Relaxed structures: ScPb2VO6

In ScPb2VO6, every Pb atom was replaced by Sr or Sn. Each began in the structure of ScPb2VO6, and the atoms and the lattice relaxed within its symmetry.

ScPb2VO6 (P4/mmm), unstable to distortion according to a learned potential, relaxed in PBE (Quantum ESPRESSO):
{"group": "P4/mmm", "cell": {"a": 4.031, "c": 7.924}, "sites": [["O", "2e", 0, 0.5, 0.5], ["O", "2f", 0, 0.5, 0], ["O", "2g", 0, 0, 0.2272], ["Pb", "2h", 0.5, 0.5, 0.2616], ["Sc", "1b", 0, 0, 0.5], ["V", "1a", 0, 0, 0]]}

ScSn2VO6 (P4/mmm), held on the lattice of ScPb2VO6, relaxed in PBE (Quantum ESPRESSO):
{"group": "P4/mmm", "cell": {"a": 4.031, "c": 7.924}, "sites": [["O", "2e", 0, 0.5, 0.5], ["O", "2f", 0, 0.5, 0], ["O", "2g", 0, 0, 0.2282], ["Sc", "1b", 0, 0, 0.5], ["Sn", "2h", 0.5, 0.5, 0.264], ["V", "1a", 0, 0, 0]]}
